Relaxed structures: CsSnI2Br

A uniaxial stress strained CsSnI2Br along [100]. Positive strain is tensile. The atoms and the rest of the lattice relaxed, so that the only stress is the imposed one.

CsSnI2Br (P4/mmm), -1.5% uniaxial strain along [100], relaxed in PBEsol (GPAW):
{"group": "Pmmm", "cell": {"a": 5.748, "b": 6.087, "c": 6.189}, "sites": [["Br", "1b", 0.5, 0, 0], ["Cs", "1h", 0.5, 0.5, 0.5], ["I", "1c", 0, 0, 0.5], ["I", "1e", 0, 0.5, 0], ["Sn", "1a", 0, 0, 0]]}

CsSnI2Br (P4/mmm), -0.75% uniaxial strain along [100], relaxed in PBEsol (GPAW):
{"group": "Pmmm", "cell": {"a": 5.756, "b": 6.134, "c": 6.184}, "sites": [["Br", "1b", 0.5, 0, 0], ["Cs", "1h", 0.5, 0.5, 0.5], ["I", "1c", 0, 0, 0.5], ["I", "1e", 0, 0.5, 0], ["Sn", "1a", 0, 0, 0]]}

CsSnI2Br (P4/mmm), +0.75% uniaxial strain along [100], relaxed in PBEsol (GPAW):
{"group": "Pmmm", "cell": {"a": 5.747, "b": 6.176, "c": 6.226}, "sites": [["Br", "1b", 0.5, 0, 0], ["Cs", "1h", 0.5, 0.5, 0.5], ["I", "1c", 0, 0, 0.5], ["I", "1e", 0, 0.5, 0], ["Sn", "1a", 0, 0, 0]]}

CsSnI2Br (P4/mmm), +1.5% uniaxial strain along [100], relaxed in PBEsol (GPAW):
{"group": "Pmmm", "cell": {"a": 5.742, "b": 6.173, "c": 6.273}, "sites": [["Br", "1b", 0.5, 0, 0], ["Cs", "1h", 0.5, 0.5, 0.5], ["I", "1c", 0, 0, 0.5], ["I", "1e", 0, 0.5, 0], ["Sn", "1a", 0, 0, 0]]}

CsSnI2Br (P4/mmm), +1.5% uniaxial strain along [100], other dimensions held, relaxed in PBEsol (GPAW):
{"group": "Pmmm", "cell": {"a": 5.752, "b": 6.18, "c": 6.273}, "sites": [["Br", "1b", 0.5, 0, 0], ["Cs", "1h", 0.5, 0.5, 0.5], ["I", "1c", 0, 0, 0.5], ["I", "1e", 0, 0.5, 0], ["Sn", "1a", 0, 0, 0]]}
